Relaxed structures: Fe3Co

The amount of Ni in Fe3Co was varied, by putting it in place of one Co atom in cells of 32 and 20 atoms. In each cell the atoms and the lattice relaxed.

Ni substituting for Co in Fe3Co (R-3m), 12.5% Ni, spin-polarized, relaxed in PBEsol (VASP):
{"group": "R-3m", "cell": {"a": 7.911, "c": 19.419}, "sites": [["Co", "3b", 0, 0, 0.5], ["Co", "6c", 0, 0, 0.126], ["Co", "6c", 0, 0, 0.2504], ["Co", "6c", 0, 0, 0.3756], ["Fe", "9d", 0, 0.5, 0.5], ["Fe", "9e", 0, 0.5, 0], ["Fe", "18h", 0.0004, 0.5002, 0.1251], ["Fe", "18h", 0.0018, 0.5009, 0.7497], ["Fe", "18h", 0.0021, 0.5011, 0.3753], ["Ni", "3a", 0, 0, 0]]}

Ni substituting for Co in Fe3Co (R-3m), 20% Ni, spin-polarized, relaxed in PBEsol (VASP):
{"group": "R-3m", "cell": {"a": 7.911, "c": 12.143}, "sites": [["Co", "6c", 0, 0, 0.201], ["Co", "6c", 0, 0, 0.4007], ["Fe", "9e", 0, 0.5, 0], ["Fe", "18h", 0.001, 0.5005, 0.7994], ["Fe", "18h", 0.0021, 0.501, 0.4003], ["Ni", "3a", 0, 0, 0]]}
